Crystal record: ScAgZn6 (P4/mmm)

ScAgZn6 was built from TiAgZn6 (P4/mmm) by replacing Ti by Hf, then replacing Hf by Sc.

How was it computed?
VASP relaxed the cell in r2SCAN, with PBE PAW potentials (Sc_sv, Zn, Ag), a 450 eV cutoff, Gaussian smearing of 0.1 eV. A copy was also relaxed with PBEsol (VASP) and the machine-learned potential SevenNet-0.

Computing times, on virtual CPUs of a shared AMD EPYC server
Method | k-points | One run
r2SCAN (VASP) | 9×9×5 | not given
r2SCAN (GPAW) | 9×9×5 | 2.5 min on 8 CPUs
PBEsol (VASP) | 9×9×5 | not given
r2SCAN-L (VASP) | 9×9×5 | not given
HSE06 (VASP) | 8×8×4 | not given
SevenNet-0 | n/a | under 1 s on 1 CPU
One run is the wall time to compute the 8-atom cell from scratch, at fixed geometry with those k-points, plus any analysis of its bands, orbitals and charges, which differs between methods. HSE06 (VASP) takes its exact exchange from every second k-point along each axis.

The density of states is a broadened average over interpolated bands, and can be 20% or more from the value at the Fermi level itself.

Where are the atoms?
Tetragonal, P4/mmm (No. 123), with a = 4.172 Å, c = 7.161 Å
Sc 1a (0, 0, 0)
Zn 1c (1/2, 1/2, 0), 1d (1/2, 1/2, 1/2), 4i (0, 1/2, 0.260)
Ag 1b (0, 0, 1/2)

What does the calculation predict?
Property | r2SCAN | PBEsol | SevenNet-0
Formation energy (eV/atom) | −0.157 | −0.169 | −0.185
Volume per atom (Å³) | 15.58 | 15.24 | 16.19
Bulk modulus (GPa) | n/a | n/a | 81
Density of states at E_F (states/eV per atom) | 0.27 | 0.28 | n/a

It has no band gap in r2SCAN, and the states at the Fermi level are mainly Sc d and Zn p. It has none in HSE06 either.

What is known of its stability?
At 0 K, SevenNet-0 finds a vibration that is very soft or unstable.